Crystal record: Na2VF6 (C2/m)

Na2VF6 was derived from Li2VF6 (P-3m1) by replacing Li by Na, then relaxing it anew from a structure of space group C2/m.

Method
The geometry is from PBE (VASP, 520 eV cutoff) under symmetry constraints. Single-point runs followed with r2SCAN (VASP). Values from the machine-learned potential PET-OMat-S follow a separate relaxation.

Computing times, on virtual CPUs of a shared server
Method | k-points | One run
PBE (VASP) | 5×5×5 | 3.9 min on 4 CPUs
r2SCAN (VASP) | 5×5×5 | 9.3 min on 4 CPUs
PET-OMat-S | n/a | under 1 s on 1 CPU
One run is the wall time to compute the 9-atom cell from scratch, at fixed geometry with those k-points, plus any analysis of its bands, orbitals and charges, which differs between methods.

The cell's proportions changed by 32% as it relaxed. A machine-learned potential finds that this structure, once disturbed, distorts and gains at least 27 meV per atom. The spins were started parallel, and another order may lie lower.

Structure
The crystal is monoclinic (C2/m). Its primitive cell in extended XYZ format, in Å:
9
Lattice="5.8715 -2.6475 -0.5017 5.8715 2.6475 -0.5017 -2.0416 0 4.3458" pbc="T T T"
Na 6.354 0 1.746
Na 3.347 0 1.596
F 4.884 -1.326 3.083
F 8.591 0 1.807
F 4.818 -1.326 0.259
F 4.884 1.326 3.083
F 1.11 0 1.535
F 4.818 1.326 0.259
V 0 0 0

Stability
At 0 K, PET-OMat-S finds it unstable, with imaginary vibration at the zone centre (down to 71i cm⁻¹). In PBE another structure, of space group P-31m, lies 28 meV/atom lower.

Properties
Band gap (eV): PBE gives 0.00, r2SCAN gives 0.71
Formation energy (eV/atom): PBE gives −2.837
Spin moment per atom (μB): PBE gives 0.11, r2SCAN gives 0.11
Volume per atom (Å³): PBE gives 14.41, PET-OMat-S gives 14.89
Harmonic-mean hole mass (m_e): r2SCAN gives 7.41

It has no band gap in PBE.